Relaxed structures: RbKGeF6

In RbKGeF6, every K atom was replaced by Na, Ag or Cs. Each began in the structure of RbKGeF6, and the atoms and the lattice relaxed within its symmetry.

RbKGeF6 (P3m1), relaxed in PBE (Quantum ESPRESSO) (doubtful):
{"group": "P3m1", "cell": {"a": 5.864, "c": 4.955}, "sites": [["F", "3d", 0.3674, 0.1837, 0.2003], ["F", "3d", 0.5176, 0.0352, 0.7837], ["Ge", "1c", "2/3", "1/3", 0.993], ["K", "1a", 0, 0, 0.7444], ["Rb", "1b", "1/3", "2/3", 0.3106]]}

RbAgGeF6 (P3m1), held on the lattice of RbKGeF6, relaxed in PBE (Quantum ESPRESSO) (doubtful):
{"group": "P3m1", "cell": {"a": 5.863, "c": 4.953}, "sites": [["Ag", "1a", 0, 0, 0.8518], ["F", "3d", 0.3689, 0.1845, 0.1834], ["F", "3d", 0.517, 0.034, 0.7673], ["Ge", "1c", "2/3", "1/3", 0.9706], ["Rb", "1b", "1/3", "2/3", 0.3256]]}
